Relaxed structures: Ga4P2AsSb

In Ga4P2AsSb, one Sb atom in 4 was replaced by Si, Se or Sn. All runs used one cell of 32 atoms, in which the atoms and the lattice relaxed.

Si substituting for Sb in Ga4P2AsSb (R3m), 1 in 4, spin-polarized, relaxed in PBE:
{"group": "R3m", "cell": {"a": 8.033, "c": 39.842}, "sites": [["As", "3a", 0, 0, 0.5004], ["As", "9b", 0.1668, 0.3336, 0.8334], ["Ga", "3a", 0, 0, 0.0628], ["Ga", "3a", 0, 0, 0.3069], ["Ga", "3a", 0, 0, 0.5632], ["Ga", "3a", 0, 0, 0.8124], ["Ga", "9b", 0.0003, 0.5002, 0.8121], ["Ga", "9b", 0.0011, 0.5005, 0.5622], ["Ga", "9b", 0.0022, 0.5011, 0.0678], ["Ga", "9b", 0.18, 0.36, 0.6411], ["P", "3a", 0, 0, 0.2476], ["P", "3a", 0, 0, 0.7526], ["P", "9b", 0.0034, 0.5017, 0.7521], ["P", "9b", 0.1675, 0.335, 0.5816], ["Sb", "9b", 0.1697, 0.3395, 0.334], ["Si", "3a", 0, 0, 0.001]]}

Se substituting for Sb in Ga4P2AsSb (R3m), 1 in 4, relaxed in PBE:
{"group": "R3m", "cell": {"a": 8.127, "c": 39.74}, "sites": [["As", "3a", 0, 0, 0.4999], ["As", "9b", 0.1668, 0.3336, 0.8335], ["Ga", "3a", 0, 0, 0.1874], ["Ga", "3a", 0, 0, 0.4366], ["Ga", "3a", 0, 0, 0.6942], ["Ga", "3a", 0, 0, 0.9316], ["Ga", "9b", 0.0004, 0.5002, 0.9318], ["Ga", "9b", 0.0013, 0.5007, 0.6928], ["Ga", "9b", 0.1667, 0.3334, 0.7709], ["Ga", "9b", 0.167, 0.334, 0.5207], ["P", "3a", 0, 0, 0.2477], ["P", "3a", 0, 0, 0.7534], ["P", "9b", 0.0005, 0.5003, 0.248], ["P", "9b", 0.003, 0.5015, 0.7525], ["Sb", "9b", 0.1687, 0.3374, 0.3326], ["Se", "3a", 0, 0, 0.0006]]}

Sn substituting for Sb in Ga4P2AsSb (R3m), 1 in 4, spin-polarized, relaxed in PBE:
{"group": "R3m", "cell": {"a": 8.079, "c": 40.22}, "sites": [["As", "3a", 0, 0, 0.4998], ["As", "9b", 0.0005, 0.5002, 0.4999], ["Ga", "3a", 0, 0, 0.1874], ["Ga", "3a", 0, 0, 0.4382], ["Ga", "3a", 0, 0, 0.6929], ["Ga", "3a", 0, 0, 0.9324], ["Ga", "9b", 0.0005, 0.5003, 0.438], ["Ga", "9b", 0.001, 0.5005, 0.1875], ["Ga", "9b", 0.0061, 0.503, 0.6943], ["Ga", "9b", 0.1671, 0.3342, 0.2653], ["P", "3a", 0, 0, 0.2471], ["P", "3a", 0, 0, 0.7522], ["P", "9b", 0.1668, 0.3335, 0.5801], ["P", "9b", 0.1672, 0.3344, 0.0864], ["Sb", "9b", 0.003, 0.5015, 0.9993], ["Sn", "3a", 0, 0, 0.9977]]}

Sn substituting for Sb in Ga4P2AsSb (R3m), 1 in 4, spin-polarized, relaxed in r2SCAN:
{"group": "R3m", "cell": {"a": 7.983, "c": 39.716}, "sites": [["As", "3a", 0, 0, 0.5002], ["As", "9b", 0.1669, 0.3337, 0.8335], ["Ga", "3a", 0, 0, 0.0674], ["Ga", "3a", 0, 0, 0.307], ["Ga", "3a", 0, 0, 0.5617], ["Ga", "3a", 0, 0, 0.8127], ["Ga", "9b", 0.0009, 0.5005, 0.0679], ["Ga", "9b", 0.1668, 0.3336, 0.8953], ["Ga", "9b", 0.1671, 0.3343, 0.146], ["Ga", "9b", 0.1696, 0.3393, 0.6392], ["P", "3a", 0, 0, 0.2477], ["P", "3a", 0, 0, 0.7529], ["P", "9b", 0.0002, 0.5001, 0.7532], ["P", "9b", 0.0011, 0.5005, 0.247], ["Sb", "9b", 0.168, 0.3361, 0.334], ["Sn", "3a", 0, 0, 0.0021]]}
